Relaxed structures: BiTaO4

Films of BiTaO4 with (110) faces were cut to different thicknesses. Each has the bulk's composition, and bare surfaces. Indices refer to the conventional cell of the ordered crystal (I41/amd). The in-plane lattice was held at the bulk's, and all atoms relaxed.

The (110) surface of BiTaO4 (I41/amd), 5.3 Å film, relaxed in PBE (VASP):
12
Lattice="6.3318 0.001 0 -2.6287 5.7604 0 0 0 17.6817" pbc="T T F"
O 5.027 1.337 6.555
O -1.324 4.425 6.555
Ta -1.314 2.88 7.528
Bi 3.166 0.001 7.663
O 3.379 2.472 8.48
O 0.324 3.29 8.48
O 1.638 0.409 9.202
O 2.065 5.352 9.202
Bi 1.852 2.881 10.019
Ta 0 0 10.154
O -0.009 1.544 11.127
O 3.713 4.217 11.127

The (110) surface of BiTaO4 (I41/amd), 8.0 Å film, relaxed in PBE (VASP):
18
Lattice="6.3318 0.001 0 -2.6287 5.7604 0 0 0 20.3438" pbc="T T F"
O 4.902 1.273 6.511
O -1.198 4.489 6.511
Ta -1.314 2.88 7.445
Bi 3.166 0.001 7.611
O 3.467 2.563 8.492
O 0.237 3.198 8.492
O 1.525 0.426 9.177
O 2.179 5.336 9.177
Ta 0 0 10.172
Bi 1.852 2.881 10.172
O -0.246 1.564 11.166
O 3.949 4.198 11.166
O 2.811 1.543 11.852
O 0.892 4.218 11.852
Bi -1.314 2.88 12.732
Ta 3.166 0.001 12.899
O 4.581 0.774 13.833
O -0.878 4.988 13.833

The (110) surface of BiTaO4 (I41/amd), 10.6 Å film, relaxed in PBE (VASP):
24
Lattice="6.3318 0.001 0 -2.6287 5.7604 0 0 0 23.0058" pbc="T T F"
O 4.907 1.288 6.522
O -1.204 4.474 6.522
Ta -1.314 2.88 7.466
Bi 3.166 0.001 7.61
O 3.451 2.598 8.502
O 0.252 3.163 8.502
O 1.579 0.455 9.162
O 2.124 5.306 9.162
Ta 0 0 10.112
Bi 1.852 2.881 10.124
O -0.188 1.504 11.159
O 3.891 4.257 11.159
O 2.978 1.505 11.847
O 0.725 4.256 11.847
Ta 3.166 0.001 12.894
Bi -1.314 2.88 12.882
O 4.745 0.456 13.844
O -1.042 5.306 13.844
O 0.285 2.598 14.504
O 3.418 3.164 14.504
Bi 0 0 15.395
Ta 1.852 2.881 15.54
O 1.741 1.287 16.484
O 1.962 4.474 16.484
